Relaxed structures from a DFT study of interstitial P in Ga2O3 (C2/m)

They can include metastable forms and reference structures, such as a clean host or a free molecule. Learned potentials proposed many of the starting structures, and made any amorphous part.

A periodic cell (Ga32O48P, charge +5), relaxed in HSE06:
81
Lattice="7.5168 1.5199 -5.6385 -6.1282 7.5993 -0.0024 4.7396 7.5993 5.6432" pbc="T T T"
O 3.404 6.102 -5.301
Ga 5.219 2.958 -4.569
Ga 5.178 6.176 -4.529
O 1.098 7.641 -4.268
O 7.084 3.066 -4.173
Ga 2.064 6.114 -3.988
Ga 2.059 9.197 -4.003
O 4.831 4.571 -3.493
O 4.872 1.456 -3.435
O 4.866 7.717 -3.419
O 2.74 12.167 -2.332
O 2.563 6.122 -2.218
O 8.707 7.588 -2.207
O 2.39 9.193 -2.188
O 2.533 3.031 -2.058
Ga 5.495 4.651 -1.847
Ga -0.616 8.963 -1.782
Ga 5.458 7.644 -1.691
Ga -0.703 5.967 -1.632
Ga 5.529 10.654 -1.495
Ga 5.51 13.701 -1.493
O 6.451 6.113 -1.422
O 6.469 9.135 -1.391
O 0.301 7.481 -1.329
O 6.48 12.179 -1.311
O 0.275 4.392 -1.191
O 0.09 10.631 -1.209
Ga 2.205 1.403 -1.141
Ga 2.237 4.662 -1.116
Ga 2.201 7.625 -1.074
Ga 8.323 6.159 -0.998
Ga 8.374 9.098 -1.03
Ga 2.191 10.579 -0.928
O 4.142 4.619 -0.402
O -2.061 6.095 -0.361
O 4.112 7.624 -0.386
O -1.982 9.063 -0.383
O 4.097 10.637 -0.351
O -1.895 3.041 -0.319
O 10.215 9.073 -0.329
O 4.096 13.659 -0.319
O 2.016 12.154 0.235
Ga -1.321 10.648 0.261
O 2.076 5.996 0.395
O 8.151 7.566 0.372
O -4.07 7.72 0.366
O 2.041 9.068 0.359
O 8.157 10.643 0.384
Ga 0.007 3.083 0.587
O 1.921 3.056 0.799
Ga -2.167 7.538 0.944
Ga 3.959 6.186 0.956
Ga 3.97 9.104 1.01
Ga 3.976 12.168 1.011
Ga 3.925 15.159 1.069
O -0.453 4.622 1.433
O 5.813 6 1.397
O -0.312 7.633 1.442
O 5.848 9.14 1.439
O 5.854 12.147 1.465
Ga 6.784 7.573 1.633
O -0.133 10.621 1.579
Ga 0.67 6.052 1.675
Ga 6.869 10.643 1.74
Ga 0.853 12.191 1.717
Ga 0.836 9.041 1.774
O 3.471 10.638 2.077
O 3.627 7.603 2.21
O 3.596 13.609 2.236
P -3.669 10.646 2.255
O 3.361 4.301 2.4
O -2.778 9.383 2.396
O 1.151 15.149 3.399
O 1.295 9.119 3.522
O 1.282 12.134 3.477
Ga 3.901 10.596 3.775
Ga 4.019 7.615 4.011
O -1.072 13.707 4.23
O 4.991 9.204 4.417
Ga 0.846 10.632 4.644
Ga 0.825 13.65 4.562

A periodic cell (Ga32O48P, charge +4, net moment 1 μB), relaxed in HSE06:
81
Lattice="7.5168 1.5199 -5.6385 -6.1282 7.5993 -0.0024 4.7396 7.5993 5.6432" pbc="T T T"
O 3.441 6.189 -5.276
Ga 1.401 9.157 -5.056
Ga 5.347 6.017 -4.689
Ga 5.179 3.132 -4.527
O 7.067 3.096 -4.202
O 0.954 7.622 -4.17
Ga 8.189 4.529 -3.963
Ga 2.058 6.153 -4.001
O 4.829 1.528 -3.493
O 4.865 4.672 -3.417
P 3.849 9.119 -3.38
O 4.736 7.854 -3.236
O 4.75 10.374 -3.238
O 2.738 9.124 -2.331
O 2.566 3.084 -2.221
O 2.4 6.148 -2.188
O 2.585 12.145 -2.208
O 8.816 7.596 -2.116
Ga -0.622 5.924 -1.777
Ga -0.634 9.207 -1.845
Ga 5.457 4.599 -1.689
Ga 5.408 13.695 -1.63
Ga 5.53 7.61 -1.491
Ga 5.512 10.659 -1.493
O 6.473 6.09 -1.391
O 0.329 10.671 -1.425
O 6.446 12.187 -1.408
O 0.302 4.44 -1.332
O 6.483 9.137 -1.311
O 0.096 7.589 -1.204
Ga 2.241 1.621 -1.119
Ga 2.202 4.583 -1.072
Ga 8.377 6.056 -1.03
Ga 8.365 9.11 -0.994
Ga 2.197 10.716 -1
Ga 2.186 7.537 -0.93
O 4.114 4.586 -0.384
O -1.985 6.018 -0.379
O -1.984 9.186 -0.404
O 4.098 7.595 -0.35
O 10.359 9.117 -0.308
O 4.098 10.619 -0.318
O 4.09 13.633 -0.327
O 2.019 9.117 0.236
Ga -1.329 7.61 0.274
O 8.142 10.659 0.343
O 2.072 2.959 0.39
O 2.04 6.026 0.357
O 8.155 7.601 0.38
O 2.023 12.128 0.367
O -4.205 7.607 0.801
Ga 3.968 6.063 1.01
Ga 3.973 9.127 1.011
Ga -2.169 10.744 0.954
Ga 3.922 12.119 1.072
Ga 3.828 15.117 1.075
O -0.313 4.589 1.446
O 5.846 6.099 1.439
O -0.313 10.56 1.397
O 5.833 12.197 1.375
O 5.85 9.106 1.463
O -0.127 7.581 1.585
Ga 0.659 12.132 1.631
Ga 6.87 7.602 1.74
Ga 0.858 9.153 1.72
Ga 6.803 10.672 1.655
Ga 0.837 5.997 1.773
O 3.466 7.597 2.076
O 3.623 4.563 2.211
O 3.593 10.57 2.234
O 3.48 13.614 2.207
O 1.156 12.106 3.4
O 1.284 9.094 3.484
O 1.15 15.19 3.579
Ga 3.897 7.556 3.777
Ga 4.036 10.525 4.013
O -1.135 13.764 4.417
O 5.015 8.95 4.451
Ga 0.821 13.562 4.5
Ga 0.826 10.611 4.568
O 2.681 10.65 5.288

A periodic cell (Ga32O48P, charge +3), relaxed in HSE06:
81
Lattice="7.5168 1.5199 -5.6385 -6.1282 7.5993 -0.0024 4.7396 7.5993 5.6432" pbc="T T T"
O 3.461 6.132 -5.295
Ga 5.368 5.946 -4.745
Ga 5.274 3.018 -4.589
Ga 1.935 9.038 -4.619
O 0.899 7.542 -4.443
O 7.201 2.98 -4.26
Ga 1.958 6.077 -4.23
Ga 8.191 4.487 -3.918
O 4.974 4.583 -3.453
O 4.914 1.526 -3.433
O 4.769 7.857 -3.124
P 3.209 8.045 -2.997
O 2.69 6.627 -2.492
O 2.547 3.084 -2.187
O 8.671 7.606 -2.189
O 2.559 12.124 -2.177
O 2.776 9.008 -1.87
Ga 5.415 4.564 -1.672
Ga -0.655 9.152 -1.708
Ga -0.679 6.087 -1.645
Ga 5.409 10.677 -1.631
O 0.346 4.583 -1.364
O 6.435 6.068 -1.375
O 0.313 7.617 -1.373
O 0.336 10.658 -1.398
Ga 5.542 7.624 -1.336
O 6.438 9.179 -1.308
O 6.396 12.203 -1.332
Ga 2.273 1.497 -1.19
Ga 8.356 6.075 -1.062
Ga 8.347 9.144 -1.038
Ga 2.187 10.736 -0.907
Ga 2.153 4.4 -0.84
Ga 2.047 7.634 -0.627
O 4.04 4.61 -0.393
O -1.985 9.186 -0.399
O 10.199 9.158 -0.361
O 4.052 13.646 -0.36
O -1.984 6.072 -0.263
O 4.081 10.646 -0.305
O 4.08 7.563 -0.218
O -3.99 7.665 0.106
O 8.13 7.607 0.326
O 2.031 3.001 0.438
O 1.98 6.029 0.36
O 8.162 10.687 0.377
O 2.024 12.181 0.398
O 1.981 9.175 0.476
Ga -2.123 7.739 0.899
Ga 3.954 6.078 1.101
Ga 3.936 9.152 1.127
Ga -2.212 10.659 1.101
Ga 3.901 12.164 1.084
Ga 3.779 15.175 1.072
O -0.32 4.52 1.417
O 5.838 6.087 1.381
O -0.296 7.581 1.387
O 5.839 9.129 1.414
O -0.323 10.67 1.378
O 5.809 12.142 1.445
Ga 6.823 7.603 1.639
Ga 0.652 6.04 1.716
Ga 0.616 9.148 1.741
Ga 6.841 10.645 1.672
Ga 0.685 12.17 1.678
O 3.569 4.586 2.223
O 3.507 7.604 2.21
O -2.524 9.109 2.204
O 3.582 10.654 2.244
O 3.545 13.662 2.252
O 1.292 15.181 3.339
O 1.172 12.154 3.437
O 1.136 9.136 3.464
Ga 3.981 7.621 3.945
Ga 4.099 10.633 3.983
Ga -2.109 12.206 4
O 5.056 9.092 4.282
O -1.086 13.733 4.286
Ga 0.874 13.695 4.483
Ga 0.796 10.64 4.578
O 2.723 10.625 5.242

A periodic cell (Ga32O48P, charge +2, net moment 1 μB), relaxed in HSE06:
81
Lattice="7.5168 1.5199 -5.6385 -6.1282 7.5993 -0.0024 4.7396 7.5993 5.6432" pbc="T T T"
O 3.445 6.149 -5.207
Ga 1.686 9.069 -4.912
Ga 5.356 5.939 -4.737
Ga 5.223 3.033 -4.537
O 7.131 3.039 -4.306
O 0.935 7.539 -4.278
Ga 8.216 4.49 -3.937
Ga 2.055 6.087 -3.931
O 4.91 1.506 -3.419
O 4.945 4.591 -3.426
O 4.7 7.994 -3.088
P 3.147 8.363 -2.812
O 2.96 9.846 -2.531
O 2.512 2.985 -2.22
O 8.679 7.645 -2.168
O 2.526 12.274 -2.182
O 2.478 5.891 -2.147
Ga 5.426 4.566 -1.655
Ga -0.635 9.119 -1.694
Ga 5.43 10.698 -1.663
Ga -0.693 6.033 -1.617
Ga 5.432 13.734 -1.574
O 6.426 6.086 -1.363
O 0.298 7.566 -1.379
Ga 5.559 7.646 -1.389
O 0.337 10.652 -1.436
O 0.244 4.494 -1.293
O 6.454 9.2 -1.297
O 6.419 12.21 -1.322
Ga 2.268 1.493 -1.108
Ga 2.17 4.43 -1.003
Ga 8.352 6.13 -1.03
Ga 8.353 9.167 -1.034
Ga 2.202 10.777 -0.987
Ga 2.136 7.386 -0.887
O -1.986 9.126 -0.406
O 4.106 4.535 -0.333
O 4.114 7.558 -0.269
O 10.24 9.138 -0.34
O 4.108 10.664 -0.331
O 4.063 13.683 -0.321
O -2.002 6.082 -0.226
O 2.031 9.101 0.247
O -4.052 7.629 0.258
O 2.049 2.999 0.401
O 2.026 5.992 0.423
O 8.133 7.613 0.373
O 8.151 10.657 0.373
O 2.049 12.181 0.397
Ga -2.091 7.733 0.956
Ga 3.91 9.132 1.018
Ga 3.945 6.044 1.08
Ga -2.148 10.701 1.066
Ga 3.928 12.149 1.088
Ga 3.797 15.136 1.122
O -0.221 10.658 1.331
O -0.343 4.532 1.447
O 5.838 6.086 1.416
O -0.249 7.568 1.381
O 5.806 9.103 1.405
O 5.819 12.165 1.392
Ga 0.726 9.121 1.633
Ga 6.784 10.638 1.649
Ga 0.687 6.028 1.719
Ga 6.817 7.605 1.69
Ga 0.716 12.177 1.693
O 3.476 7.6 2.141
O -2.329 9.185 2.164
O 3.566 10.599 2.219
O 3.641 4.588 2.276
O 3.517 13.624 2.279
O 1.166 9.134 3.416
O 1.223 15.162 3.42
O 1.137 12.178 3.478
Ga 3.909 7.611 3.857
Ga 4.047 10.571 3.981
O 5.013 9.025 4.335
O -1.128 13.795 4.409
Ga 0.787 10.633 4.569
Ga 0.863 13.682 4.593
O 2.663 10.617 5.241

A periodic cell (Ga32O48P, charge +1), relaxed in HSE06:
81
Lattice="7.5168 1.5199 -5.6385 -6.1282 7.5993 -0.0024 4.7396 7.5993 5.6432" pbc="T T T"
O 3.436 6.12 -5.218
Ga 5.33 5.929 -4.734
Ga 5.275 3.003 -4.598
Ga 1.909 8.98 -4.5
O 0.927 7.449 -4.403
O 7.2 2.989 -4.317
Ga 2.047 6.041 -3.953
Ga 8.214 4.496 -3.943
O 4.947 1.497 -3.454
O 4.976 4.548 -3.449
O 4.601 7.932 -3.072
P 3.102 8.475 -2.677
O 3.265 9.975 -2.298
O 2.55 2.999 -2.223
O 2.52 5.906 -2.191
O 8.634 7.647 -2.196
O 2.499 12.286 -2.182
Ga 5.433 4.546 -1.671
Ga -0.639 9.116 -1.714
Ga 5.324 10.671 -1.673
Ga -0.705 6.046 -1.637
Ga 5.413 13.715 -1.605
O 0.366 10.634 -1.46
O 6.402 6.084 -1.382
O 0.292 7.565 -1.394
Ga 5.51 7.634 -1.397
O 0.257 4.522 -1.312
O 6.403 9.193 -1.316
O 6.37 12.179 -1.335
Ga 2.245 1.5 -1.127
Ga 8.315 9.169 -1.064
Ga 2.188 4.459 -1.024
Ga 8.323 6.141 -1.047
Ga 2.16 7.425 -0.897
Ga 2.215 10.795 -0.919
O 4.112 4.538 -0.351
O -1.983 9.142 -0.439
O 10.187 9.139 -0.367
O 4.035 13.687 -0.357
O -2.013 6.058 -0.246
O 4.148 7.56 -0.181
O 4.139 10.718 -0.195
O -4.021 7.643 0.182
O 8.109 7.62 0.347
O 2.025 9.122 0.305
O 2.042 3.018 0.386
O 2.028 6.01 0.401
O 8.141 10.66 0.361
O 2.03 12.213 0.397
Ga -2.13 7.723 0.919
Ga -2.147 10.703 1.026
Ga 3.94 6.072 1.117
Ga 3.896 9.139 1.096
Ga 3.926 12.159 1.103
Ga 3.804 15.143 1.058
O -0.279 7.553 1.343
O -0.221 10.678 1.293
O -0.355 4.525 1.419
O 5.837 6.073 1.425
O 5.805 9.107 1.43
O 5.808 12.135 1.423
Ga 0.669 9.118 1.636
Ga 0.674 6.028 1.682
Ga 6.803 7.599 1.672
Ga 6.799 10.625 1.651
Ga 0.72 12.175 1.705
O -2.258 9.184 2.116
O 3.605 4.576 2.244
O 3.487 7.604 2.226
O 3.501 10.628 2.255
O 3.498 13.639 2.258
O 1.116 9.138 3.409
O 1.243 15.166 3.389
O 1.145 12.154 3.485
Ga 3.983 7.612 3.955
Ga 4.042 10.599 3.986
O 5.037 9.086 4.271
O -1.1 13.73 4.308
Ga 0.746 10.617 4.579
Ga 0.838 13.687 4.558
O 2.666 10.593 5.249

A periodic cell (Ga32O48P, net moment 1 μB), relaxed in HSE06:
81
Lattice="7.5168 1.5199 -5.6385 -6.1282 7.5993 -0.0024 4.7396 7.5993 5.6432" pbc="T T T"
O 3.406 6.097 -5.271
Ga 5.243 3.052 -4.586
Ga 5.335 6.038 -4.645
Ga 1.91 9.1 -4.472
O 7.144 3.084 -4.389
O 1.013 7.523 -4.386
Ga 8.234 4.514 -3.964
Ga 2.102 6.098 -3.941
O 4.978 1.508 -3.454
O 5.157 7.511 -3.525
O 4.919 4.56 -3.437
P 2.629 9.141 -2.354
O 2.547 3.032 -2.22
O 2.519 6.073 -2.152
O 8.666 7.608 -2.196
O 4.138 9.124 -2.153
O 2.505 12.163 -2.177
Ga 5.385 4.6 -1.675
Ga -0.703 6.058 -1.684
Ga 5.375 7.646 -1.666
Ga -0.713 9.12 -1.685
Ga 5.379 10.607 -1.66
Ga 5.414 13.679 -1.638
O 0.285 4.541 -1.371
O 6.379 6.105 -1.352
O 0.274 7.591 -1.39
O 0.237 10.666 -1.387
O 6.457 9.123 -1.32
O 6.378 12.149 -1.343
Ga 2.241 1.505 -1.111
Ga 8.296 6.116 -1.055
Ga 2.179 4.508 -1.032
Ga 8.314 9.131 -1.037
Ga 2.094 7.452 -0.786
Ga 2.073 10.784 -0.808
O 4.063 4.555 -0.357
O -2.031 6.064 -0.41
O -2.032 9.113 -0.409
O 10.199 9.121 -0.363
O 4.044 13.679 -0.375
O 4.06 7.512 -0.254
O 4.072 10.733 -0.248
O -4.048 7.59 0.217
O 2.038 3.003 0.355
O 1.983 6.004 0.431
O 8.141 7.606 0.357
O 8.138 10.645 0.387
O 1.994 12.232 0.414
O 2.001 9.126 0.462
Ga -2.175 7.597 1.041
Ga -2.17 10.674 0.999
Ga 3.858 15.171 1.03
Ga 3.92 6.076 1.093
Ga 3.894 9.138 1.087
Ga 3.951 12.168 1.078
O -0.272 4.49 1.349
O -0.266 7.593 1.334
O -0.254 10.676 1.325
O 5.814 6.094 1.408
O 5.796 9.134 1.391
O 5.843 12.187 1.423
Ga 6.791 7.618 1.627
Ga 0.611 6.036 1.71
Ga 0.638 9.132 1.735
Ga 6.789 10.649 1.661
Ga 0.665 12.192 1.71
O -2.357 9.205 2.118
O 3.591 4.564 2.218
O 3.515 7.606 2.22
O 3.552 13.668 2.203
O 3.558 10.652 2.253
O 1.187 15.196 3.367
O 1.137 9.142 3.478
O 1.135 12.146 3.458
Ga 3.998 7.594 3.955
Ga 4.031 10.616 4.014
O 5.033 9.089 4.266
O -1.104 13.696 4.263
Ga 0.844 13.682 4.542
Ga 0.757 10.648 4.628
O 2.662 10.644 5.274

A periodic cell (Ga32O48P, charge -1), relaxed in HSE06:
81
Lattice="7.5168 1.5199 -5.6385 -6.1282 7.5993 -0.0024 4.7396 7.5993 5.6432" pbc="T T T"
O 3.397 6.091 -5.28
Ga 5.335 6.044 -4.651
Ga 5.251 3.053 -4.58
O 7.151 3.088 -4.395
O 1.026 7.536 -4.382
Ga 1.955 9.113 -4.33
Ga 8.229 4.526 -3.964
Ga 2.099 6.096 -3.942
O 4.984 1.506 -3.454
O 5.141 7.507 -3.53
O 4.926 4.566 -3.445
P 2.667 9.116 -2.254
O 2.54 3.008 -2.224
O 2.537 5.974 -2.173
O 8.676 7.629 -2.208
O 2.518 12.256 -2.196
O 4.217 9.127 -2.085
Ga 5.367 4.616 -1.676
Ga -0.731 6.046 -1.688
Ga 5.373 7.667 -1.659
Ga -0.709 9.118 -1.678
Ga 5.377 10.596 -1.662
Ga 5.402 13.669 -1.649
O 0.267 4.533 -1.378
O 6.372 6.117 -1.36
O 0.229 7.567 -1.381
O 0.205 10.684 -1.386
O 6.378 12.148 -1.356
O 6.494 9.13 -1.31
Ga 2.23 1.492 -1.102
Ga 8.288 6.144 -1.055
Ga 2.166 4.485 -1.033
Ga 8.331 9.142 -1.042
Ga 2.117 7.437 -0.9
Ga 2.096 10.802 -0.912
O 4.057 4.545 -0.351
O -2.052 6.053 -0.412
O -2.042 9.11 -0.414
O 10.198 9.125 -0.357
O 4.049 13.699 -0.374
O 4.099 7.488 -0.22
O 4.105 10.757 -0.227
O -4.067 7.587 0.233
O 2.026 3.003 0.348
O 1.98 6.019 0.399
O 8.144 7.609 0.364
O 8.142 10.653 0.395
O 1.995 12.226 0.38
O 2.009 9.128 0.49
Ga -2.168 10.674 0.992
Ga 3.872 15.173 1.034
Ga 3.912 6.082 1.092
Ga -2.196 7.601 1.054
Ga 3.871 9.132 1.07
Ga 3.941 12.163 1.068
O -0.272 4.507 1.33
O -0.259 10.672 1.337
O 5.821 6.077 1.416
O -0.285 7.601 1.352
O 5.786 9.128 1.399
O 5.838 12.188 1.418
Ga 6.78 7.611 1.626
Ga 0.622 6.052 1.691
Ga 0.654 9.132 1.727
Ga 6.777 10.646 1.657
Ga 0.684 12.179 1.692
O -2.376 9.217 2.108
O 3.578 4.567 2.209
O 3.517 7.6 2.241
O 3.54 13.661 2.193
O 3.55 10.654 2.255
O 1.173 15.185 3.372
O 1.148 9.154 3.478
O 1.142 12.145 3.45
Ga 4.008 7.586 3.973
Ga 4.02 10.607 4.008
O 5.031 9.088 4.26
O -1.108 13.679 4.255
Ga 0.754 10.65 4.622
Ga 0.825 13.674 4.552
O 2.659 10.643 5.274

A periodic cell (Ga32O48P, charge -3), relaxed in HSE06:
81
Lattice="7.5168 1.5199 -5.6385 -6.1282 7.5993 -0.0024 4.7396 7.5993 5.6432" pbc="T T T"
O 3.429 6.002 -5.245
Ga 5.363 6.041 -4.587
Ga 5.176 2.963 -4.52
O 1.036 7.559 -4.249
Ga 2.084 6.091 -3.976
Ga 2.033 9.139 -3.98
O 4.489 1.349 -3.412
O 6.614 2.522 -3.441
O 4.949 4.563 -3.403
O 5.158 7.521 -3.382
O 2.569 3.116 -2.254
O 2.577 6.117 -2.222
O 8.666 7.579 -2.243
O 2.626 9.124 -2.18
O 2.539 12.135 -2.231
Ga -0.534 9.23 -1.917
Ga 5.538 4.553 -1.669
Ga -0.647 6.129 -1.69
Ga 5.409 10.645 -1.664
Ga 5.464 7.584 -1.597
O 6.437 9.136 -1.457
O 0.328 4.593 -1.437
O 6.478 6.081 -1.366
O 0.336 7.667 -1.442
O 6.426 12.14 -1.326
Ga 2.443 1.562 -1.175
Ga 8.356 6.066 -1.079
Ga 8.315 9.092 -1.086
O 0.307 10.671 -1.06
Ga 2.243 4.625 -1.033
Ga 2.266 7.635 -1.024
Ga 2.244 10.631 -1.027
O 4.208 4.669 -0.395
O -1.943 6.023 -0.378
O -1.954 9.168 -0.422
O 4.1 10.709 -0.366
O 4.103 13.685 -0.387
O 4.131 7.582 -0.334
O 10.132 9.081 -0.348
P 0.507 1.562 -0.031
O 2.021 6.151 0.293
O 8.14 7.555 0.286
O 8.135 10.65 0.345
O 2.037 12.221 0.332
O 2.121 9.127 0.424
O 2.288 3.513 0.515
O -3.928 7.157 0.608
Ga 3.976 6.06 1.024
Ga -2.093 10.672 1.026
Ga 3.91 12.191 1.022
Ga 3.873 15.203 1.05
Ga -2.162 7.542 1.088
O 5.913 9.118 1.139
O -0.248 7.608 1.33
O -0.244 4.532 1.38
O 5.895 6.121 1.396
Ga 3.916 9.106 1.385
O 5.816 12.17 1.386
O -0.233 10.66 1.484
Ga 0.843 3.031 1.597
Ga 0.723 6.068 1.616
Ga 6.79 10.643 1.633
Ga 6.891 7.641 1.665
Ga 0.732 9.123 1.65
Ga 0.754 12.197 1.681
O 3.774 4.578 2.246
O 3.388 7.387 2.208
O -2.48 9.127 2.174
O 3.367 10.845 2.205
O 3.548 13.7 2.198
O 4.663 9.123 3.213
O 1.164 9.109 3.436
O 1.104 12.189 3.48
O 1.115 15.16 3.46
Ga 4.006 7.61 4.009
Ga 4.032 10.659 4.012
Ga -2.017 12.176 4.012
O -1.091 13.709 4.33
Ga 0.818 10.64 4.602
Ga 0.823 13.673 4.689
O 2.647 10.645 5.292

A periodic cell (Ga32O48P, charge -2, net moment 1 μB), relaxed in HSE06:
81
Lattice="7.5168 1.5199 -5.6385 -6.1282 7.5993 -0.0024 4.7396 7.5993 5.6432" pbc="T T T"
O 3.411 6.012 -5.24
Ga 5.32 6.053 -4.564
Ga 5.232 3.016 -4.505
O 1.047 7.595 -4.226
Ga 2.051 9.142 -3.984
Ga 2.076 6.096 -3.95
O 6.922 2.949 -3.683
O 4.798 1.465 -3.361
O 4.903 4.579 -3.39
O 5.109 7.529 -3.365
O 2.635 3.128 -2.284
O 2.56 12.135 -2.262
O 2.55 6.09 -2.19
O 8.672 7.581 -2.233
O 2.582 9.106 -2.182
Ga 5.489 4.557 -1.658
Ga -0.67 6.122 -1.683
Ga -0.582 9.154 -1.685
Ga 5.464 7.577 -1.589
Ga 5.414 10.623 -1.647
O 0.299 4.589 -1.434
O 6.469 6.07 -1.362
O 0.343 7.619 -1.384
O 6.44 9.121 -1.411
Ga 2.548 1.531 -1.302
O 6.42 12.125 -1.325
O 0.309 10.654 -1.172
Ga 8.359 6.051 -1.109
Ga 8.332 9.095 -1.065
Ga 2.247 10.644 -1.066
Ga 2.222 4.582 -0.994
Ga 2.267 7.612 -1.006
O 4.175 4.626 -0.366
O -1.975 6.03 -0.372
O -1.954 9.122 -0.375
O 4.094 10.676 -0.358
O 4.103 13.691 -0.378
P 0.597 1.495 -0.304
O 4.126 7.579 -0.326
O 10.15 9.097 -0.322
O 2.034 6.13 0.34
O 8.163 7.588 0.322
O 2.025 12.218 0.307
O 2.086 9.109 0.41
O 8.149 10.635 0.37
O 2.213 3.447 0.555
O -3.949 7.201 0.602
Ga 3.957 6.06 1.044
Ga 3.901 12.21 0.992
Ga -2.174 7.537 1.12
Ga -2.162 10.683 1.096
Ga 3.892 15.216 1.059
O 5.872 9.117 1.213
Ga 3.898 9.127 1.305
O -0.294 4.509 1.368
O 5.878 6.072 1.378
O -0.262 7.578 1.358
O -0.256 10.637 1.442
O 5.802 12.178 1.385
Ga 0.67 2.93 1.558
Ga 0.704 6.024 1.629
Ga 6.838 7.594 1.616
Ga 6.782 10.659 1.627
Ga 0.715 9.102 1.666
Ga 0.754 12.158 1.677
O 3.323 10.832 2.14
O 3.495 7.46 2.225
O -2.493 9.112 2.201
O 3.564 13.708 2.196
O 3.737 4.593 2.266
O 4.662 9.247 3.347
O 1.16 9.108 3.447
O 1.237 15.119 3.369
O 1.134 12.158 3.476
Ga 3.888 10.777 3.932
Ga 4.038 7.604 4.043
Ga -2.02 12.161 4.022
O -1.061 13.675 4.298
Ga 0.798 10.627 4.626
Ga 0.83 13.671 4.669
O 2.648 10.643 5.309

A periodic cell (Ga32O48P, charge +5), relaxed in DD-RSH-CAM:
81
Lattice="7.5168 1.5199 -5.6385 -6.1282 7.5993 -0.0024 4.7396 7.5993 5.6432" pbc="T T T"
O 3.414 6.096 -5.295
Ga 5.228 2.954 -4.582
Ga 5.185 6.168 -4.542
O 1.11 7.638 -4.275
O 7.09 3.053 -4.21
Ga 2.067 6.114 -3.99
Ga 2.061 9.194 -4
O 4.881 4.57 -3.503
O 4.919 1.451 -3.447
O 4.903 7.708 -3.433
O 2.729 12.17 -2.311
O 2.529 6.127 -2.213
O 8.666 7.589 -2.198
O 2.349 9.2 -2.178
O 2.506 3.029 -2.051
Ga 5.496 4.654 -1.843
Ga -0.607 8.968 -1.785
Ga 5.465 7.646 -1.699
Ga -0.689 5.973 -1.629
Ga 5.524 10.659 -1.488
Ga 5.503 13.69 -1.484
O 6.447 6.114 -1.42
O 6.458 9.139 -1.386
O 0.298 7.488 -1.32
O 6.474 12.177 -1.299
O 0.283 4.397 -1.182
O 0.072 10.635 -1.207
Ga 2.202 1.391 -1.14
Ga 2.238 4.668 -1.114
Ga 2.194 7.634 -1.07
Ga 8.318 6.161 -0.982
Ga 8.365 9.1 -1.028
Ga 2.202 10.581 -0.91
O 4.135 4.617 -0.41
O -2.067 6.088 -0.383
O 4.107 7.633 -0.404
O -1.985 9.06 -0.396
O -1.885 3.037 -0.331
O 10.209 9.072 -0.349
O 4.094 10.637 -0.345
O 4.09 13.66 -0.312
Ga -1.329 10.644 0.24
O 2.02 12.151 0.253
O 2.084 6.004 0.402
O 8.155 7.562 0.381
O -4.062 7.72 0.374
O 2.049 9.077 0.373
O 8.169 10.644 0.394
Ga 0.012 3.088 0.602
O 1.907 3.06 0.843
Ga 3.965 6.213 0.93
Ga -2.161 7.516 0.915
Ga 3.978 9.115 1.01
Ga 3.985 12.171 1.018
Ga 3.935 15.157 1.06
O -0.449 4.636 1.407
O 5.811 6.005 1.382
O -0.311 7.631 1.43
O 5.86 9.142 1.425
O -0.135 10.62 1.546
O 5.868 12.147 1.457
Ga 6.782 7.573 1.63
Ga 0.671 6.056 1.678
Ga 6.871 10.643 1.741
Ga 0.83 12.189 1.711
Ga 0.82 9.045 1.768
O 3.52 10.642 2.088
O 3.663 7.613 2.201
O 3.638 13.61 2.238
P -3.679 10.648 2.285
O 3.343 4.291 2.432
O -2.795 9.396 2.427
O 1.112 15.139 3.401
O 1.246 9.118 3.52
O 1.235 12.127 3.472
Ga 3.933 10.596 3.787
Ga 4.028 7.605 4.007
O -1.081 13.695 4.238
O 4.997 9.191 4.41
Ga 0.839 10.629 4.644
Ga 0.816 13.636 4.556

A periodic cell (Ga32O48P, charge +4, net moment 1 μB), relaxed in DD-RSH-CAM:
81
Lattice="7.5168 1.5199 -5.6385 -6.1282 7.5993 -0.0024 4.7396 7.5993 5.6432" pbc="T T T"
O 3.452 6.187 -5.268
Ga 1.406 9.162 -5.038
Ga 5.356 5.995 -4.72
Ga 5.186 3.123 -4.54
O 7.07 3.111 -4.229
O 0.962 7.607 -4.209
Ga 8.192 4.533 -3.96
Ga 2.064 6.149 -3.998
O 4.881 1.527 -3.502
O 4.902 4.663 -3.432
P 3.837 9.121 -3.345
O 4.716 7.867 -3.2
O 4.729 10.364 -3.2
O 2.724 9.126 -2.306
O 2.532 3.089 -2.217
O 2.357 6.156 -2.179
O 2.544 12.146 -2.199
O 8.765 7.594 -2.117
Ga -0.613 5.93 -1.78
Ga -0.633 9.21 -1.841
Ga 5.464 4.602 -1.698
Ga 5.417 13.685 -1.634
Ga 5.524 7.614 -1.482
Ga 5.504 10.648 -1.482
O 6.462 6.095 -1.386
O 0.324 10.672 -1.423
O 6.435 12.174 -1.4
O 0.299 4.448 -1.323
O 6.476 9.134 -1.299
O 0.077 7.593 -1.201
Ga 2.242 1.628 -1.117
Ga 2.194 4.592 -1.069
Ga 8.368 6.058 -1.029
Ga 8.358 9.107 -0.995
Ga 2.191 10.718 -0.984
Ga 2.194 7.54 -0.911
O 4.108 4.597 -0.402
O -1.987 6.013 -0.393
O -1.99 9.185 -0.413
O 4.093 7.596 -0.342
O 10.369 9.112 -0.321
O 4.091 10.62 -0.309
O 4.083 13.632 -0.348
Ga -1.341 7.604 0.254
O 2.024 9.114 0.255
O 8.152 10.653 0.349
O 2.082 2.967 0.398
O 2.049 6.036 0.371
O 8.168 7.603 0.39
O 2.029 12.124 0.376
O -4.221 7.611 0.851
Ga -2.161 10.771 0.926
Ga 3.976 6.074 1.012
Ga 3.98 9.131 1.02
Ga 3.935 12.117 1.062
Ga 3.838 15.113 1.062
O -0.311 4.587 1.434
O 5.859 6.102 1.423
O -0.313 10.567 1.382
O 5.846 12.195 1.368
O 5.865 9.107 1.453
O -0.13 7.579 1.551
Ga 0.658 12.134 1.628
Ga 6.873 7.603 1.74
Ga 0.832 9.15 1.713
Ga 6.807 10.671 1.653
Ga 0.82 6.001 1.767
O 3.517 7.601 2.088
O 3.662 4.572 2.201
O 3.636 10.572 2.238
O 3.528 13.609 2.194
O 1.116 12.097 3.401
O 1.235 9.088 3.478
O 1.122 15.188 3.585
Ga 3.933 7.555 3.789
Ga 4.051 10.531 4.016
O -1.128 13.749 4.409
O 5.024 8.956 4.46
Ga 0.818 13.55 4.502
Ga 0.816 10.598 4.561
O 2.674 10.641 5.265
